Relaxed structures: MoCrPt14

One point defect at a time was put into MoCrPt14: Cr-on-Pt antisite (site 1 of 5); Pt vacancy (site 4 of 5); B interstitial. The perfect cell has 32 atoms. Its lattice was held, and the atoms relaxed.

MoCrPt14 (P4/mmm), spin-polarized, relaxed in r2SCAN:
{"group": "P4/mmm", "cell": {"a": 5.53, "c": 7.927}, "sites": [["Cr", "1c", 0.5, 0.5, 0], ["Mo", "1a", 0, 0, 0], ["Pt", "1b", 0, 0, 0.5], ["Pt", "1d", 0.5, 0.5, 0.5], ["Pt", "2e", 0, 0.5, 0.5], ["Pt", "2f", 0, 0.5, 0], ["Pt", "8r", 0.2494, 0.2494, 0.242]]}

MoCrPt14 (P4/mmm), spin-polarized, relaxed in PBEsol:
{"group": "P4/mmm", "cell": {"a": 5.501, "c": 7.855}, "sites": [["Cr", "1c", 0.5, 0.5, 0], ["Mo", "1a", 0, 0, 0], ["Pt", "1b", 0, 0, 0.5], ["Pt", "1d", 0.5, 0.5, 0.5], ["Pt", "2e", 0, 0.5, 0.5], ["Pt", "2f", 0, 0.5, 0], ["Pt", "8r", 0.2501, 0.2501, 0.2418]]}

A neutral Cr-on-Pt antisite (site 1 of 5) in MoCrPt14 (P4/mmm), 32-atom cell, spin-polarized, relaxed in r2SCAN:
{"group": "I4/mmm", "cell": {"a": 7.821, "c": 15.854}, "sites": [["Cr", "2a", 0, 0, 0], ["Cr", "4d", 0, 0.5, 0.25], ["Mo", "4e", 0, 0, 0.2502], ["Pt", "2b", 0, 0, 0.5], ["Pt", "4c", 0, 0.5, 0], ["Pt", "8f", 0.25, 0.25, 0.25], ["Pt", "8h", 0.2469, 0.2469, 0], ["Pt", "16n", 0, 0.2472, 0.1278], ["Pt", "16n", 0, 0.2496, 0.3716]]}

A neutral Cr-on-Pt antisite (site 1 of 5) in MoCrPt14 (P4/mmm), 32-atom cell, spin-polarized, relaxed in PBEsol:
{"group": "I4/mmm", "cell": {"a": 7.78, "c": 15.71}, "sites": [["Cr", "2a", 0, 0, 0], ["Cr", "4d", 0, 0.5, 0.25], ["Mo", "4e", 0, 0, 0.2505], ["Pt", "2b", 0, 0, 0.5], ["Pt", "4c", 0, 0.5, 0], ["Pt", "8f", 0.25, 0.25, 0.25], ["Pt", "8h", 0.2464, 0.2464, 0], ["Pt", "16n", 0, 0.2468, 0.1274], ["Pt", "16n", 0, 0.2508, 0.3714]]}

A neutral Pt vacancy (site 4 of 5) in MoCrPt14 (P4/mmm), 32-atom cell, spin-polarized, relaxed in r2SCAN:
{"group": "Fmmm", "cell": {"a": 11.06, "b": 11.06, "c": 15.854}, "sites": [["Cr", "8h", 0, 0.242, 0], ["Mo", "8g", 0.2467, 0, 0], ["Pt", "4b", 0, 0, 0.5], ["Pt", "8c", 0, 0.25, 0.25], ["Pt", "8d", 0.25, 0, 0.25], ["Pt", "8e", 0.25, 0.25, 0], ["Pt", "8f", 0.25, 0.25, 0.25], ["Pt", "8i", 0, 0, 0.2495], ["Pt", "32p", 0.1216, 0.1211, 0.1173], ["Pt", "32p", 0.1262, 0.1262, 0.3791]]}

A neutral Pt vacancy (site 4 of 5) in MoCrPt14 (P4/mmm), 32-atom cell, spin-polarized, relaxed in PBEsol:
{"group": "Fmmm", "cell": {"a": 11.002, "b": 11.002, "c": 15.71}, "sites": [["Cr", "8h", 0, 0.2444, 0], ["Mo", "8g", 0.2472, 0, 0], ["Pt", "4b", 0, 0, 0.5], ["Pt", "8c", 0, 0.25, 0.25], ["Pt", "8d", 0.25, 0, 0.25], ["Pt", "8e", 0.25, 0.25, 0], ["Pt", "8f", 0.25, 0.25, 0.25], ["Pt", "8i", 0, 0, 0.249], ["Pt", "32p", 0.1212, 0.1216, 0.1169], ["Pt", "32p", 0.1259, 0.1263, 0.3788]]}

A neutral B interstitial in MoCrPt14 (P4/mmm), 32-atom cell, spin-polarized, relaxed in r2SCAN:
{"group": "I4mm", "cell": {"a": 7.821, "c": 15.854}, "sites": [["B", "2a", 0, 0, 0.369], ["Cr", "4b", 0, 0.5, 0.0023], ["Mo", "2a", 0, 0, 0.0006], ["Mo", "2a", 0, 0, 0.5094], ["Pt", "2a", 0, 0, 0.2425], ["Pt", "2a", 0, 0, 0.7493], ["Pt", "4b", 0, 0.5, 0.2497], ["Pt", "8c", 0.2476, 0.2476, 0.7491], ["Pt", "8c", 0.2495, 0.2495, 0.0011], ["Pt", "8d", 0, 0.2454, 0.8796], ["Pt", "8d", 0, 0.2507, 0.1206], ["Pt", "8d", 0, 0.2511, 0.6214], ["Pt", "8d", 0, 0.2635, 0.3782]]}

A neutral B interstitial in MoCrPt14 (P4/mmm), 32-atom cell, spin-polarized, relaxed in PBEsol:
{"group": "I4mm", "cell": {"a": 7.78, "c": 15.71}, "sites": [["B", "2a", 0, 0, 0.3692], ["Cr", "4b", 0, 0.5, 0.0025], ["Mo", "2a", 0, 0, 0.0006], ["Mo", "2a", 0, 0, 0.5089], ["Pt", "2a", 0, 0, 0.2417], ["Pt", "2a", 0, 0, 0.7492], ["Pt", "4b", 0, 0.5, 0.2497], ["Pt", "8c", 0.2481, 0.2481, 0.7493], ["Pt", "8c", 0.2494, 0.2494, 0.0011], ["Pt", "8d", 0, 0.2459, 0.8796], ["Pt", "8d", 0, 0.2516, 0.6214], ["Pt", "8d", 0, 0.2518, 0.1203], ["Pt", "8d", 0, 0.2642, 0.3786]]}
